HfTi3Si2Ge2 (Pmmm)

HfTi3Si2Ge2 was built from TaTi3Si2Ge2 (Pmm2; itself made from TiSi by substitution) by replacing Ta by Hf.

Structure relaxed by r2SCAN in the program VASP. Also run on that structure: LDA (Quantum ESPRESSO). Relaxed separately: PBE (VASP) and the machine-learned potential PET-OMat-S.

Computing times, on virtual CPUs of a shared server
Method | k-points | One run
r2SCAN (VASP) | 10×8×5 | not given
r2SCAN (GPAW) | 10×8×5 | 2.4 min on 8 CPUs
PBE (VASP) | 10×8×5 | not given
LDA (Quantum ESPRESSO) | 10×8×5 | not given
rSCAN (GPAW) | 10×8×5 | 3.7 min on 8 CPUs
PET-OMat-S | n/a | under 1 s on 1 CPU
One run is the wall time to compute the 8-atom cell from scratch, at fixed geometry with those k-points, plus any analysis of its bands, orbitals and charges, which differs between methods.

A machine-learned potential finds that this structure, once disturbed, distorts and gains at least 194 meV per atom. The density of states is a broadened average over interpolated bands, and can be 20% or more from the value at the Fermi level itself.

The crystal is orthorhombic (Pmmm). Its primitive cell in extended XYZ format, in Å:
8
Lattice="0 3.7182 0 4.5815 0 0 0 0 -7.5323" pbc="T T T"
Si 2.523 0 -5.625
Si 2.523 0 -1.907
Ti 0.233 0 -3.766
Ti 2.523 1.859 -3.766
Ti 2.523 1.859 0
Ge 0.233 1.859 -1.952
Ge 0.233 1.859 -5.58
Hf 0.233 0 0

At 0 K, PET-OMat-S finds it unstable, with imaginary vibration at the zone centre (down to 72i cm⁻¹).

Property | r2SCAN | PBE | PET-OMat-S | LDA
Formation energy (eV/atom) | −0.462 | −0.453 | −0.465 | n/a
Volume per atom (Å³) | 16.04 | 16.22 | 16.26 | n/a
Density of states at E_F (states/eV per atom) | 0.51 | 0.58 | n/a | 0.58

It has no band gap in r2SCAN, and the states at the Fermi level are mainly Ti d. Local-orbital BLYP in the program SIESTA disagrees on the formation energy, giving −0.287 eV/atom.